Relaxed structures: In2SeS

A second layer was laid on a sheet of In2SeS, in different stackings. The atoms and the in-plane lattice relaxed, and the threefold axis kept the layers from sliding.

A sheet of In2SeS, two layers, turned 180°, Se over a hollow, relaxed in PBE+D3(BJ) (GPAW):
8
Lattice="3.9418 0 0 -1.9709 3.4137 0 0 0 26.5488" pbc="T T F"
Se 0 0 6.567
In 1.971 1.138 7.904
In 1.971 1.138 10.691
S 0 0 11.837
Se 0 2.276 14.713
In 1.971 1.138 16.044
In 1.971 1.138 18.832
S 0 2.276 19.982
